Crystal record: MgRh4Al3 (Cmmm)

This crystal was derived from MgRh4Al3 (P4/mmm) by rearranging the Mg and Al atoms into a pattern of space group Cmmm.

Method
The geometry is from r2SCAN (VASP, 450 eV cutoff) under symmetry constraints. Values from PBEsol (VASP) and the machine-learned potential PET-OMAD-S follow a separate relaxation.

Computing times, on virtual CPUs of a shared Intel Xeon server
Method | k-points | One run
r2SCAN (VASP) | 8×8×14 | not given
r2SCAN (GPAW) | 8×8×14 | 5.6 min on 8 CPUs
PBEsol (VASP) | 8×8×14 | not given
MS-PBEl (VASP) | 8×8×14 | not given
rSCAN (VASP) | 8×8×14 | not given
HSE06 (VASP) | 6×6×12 | not given
PET-OMAD-S | n/a | under 1 s on 1 CPU
PBEsol+DMFT (w2dynamics) | 12×6×6 | not given
One run is the wall time to compute the 8-atom cell from scratch, at fixed geometry with those k-points, plus any analysis of its bands, orbitals and charges, which differs between methods. HSE06 (VASP) takes its exact exchange from every second k-point along each axis. DMFT's k-points and times are for primitive cells, which can have fewer atoms, and one run covers its bands and all the iterations of its loop.

The density of states is a broadened average over interpolated bands, and can be 20% or more from the value at the Fermi level itself. The k-mesh alone can make changes of about 3% in the density of states, so its trend here is hardly resolved.

Structure
The crystal is orthorhombic (Cmmm). Its primitive cell in POSCAR format:
MgRh4Al3
1.0
-3.003 -6.0048 0
-3.003 6.0048 0
0 0 -2.9892
Mg Al Rh
1 3 4
Direct
0 0 0
0.5 0.5 0
0.2476 0.7524 0
0.7524 0.2476 0
0.386 0.1293 0.5
0.8707 0.614 0.5
0.614 0.8707 0.5
0.1293 0.386 0.5

Properties
Method | Formation energy (eV/atom) | Volume per atom (Å³) | Bulk modulus (GPa) | Density of states at E_F (states/eV per atom)
r2SCAN | −1.075 | 13.48 | n/a | 0.17
PBEsol | −0.987 | 13.41 | n/a | 0.18
PET-OMAD-S | −0.984 | 13.41 | 174 | n/a

It has no band gap in r2SCAN, and the states at the Fermi level are mainly Rh d. It has none in HSE06 either. Dynamical mean-field theory (PBEsol+DMFT in w2dynamics; U = 4.5 eV and J = 0.67 eV on Rh d) describes the paramagnet at 600 K. Such results depend on U and J. The paramagnet is a Fermi liquid. It has a mass enhancement of 1.1 and no large unscreened d moment.

Stability
At 0 K, PET-OMAD-S finds no imaginary vibration in a supercell of 16 atoms.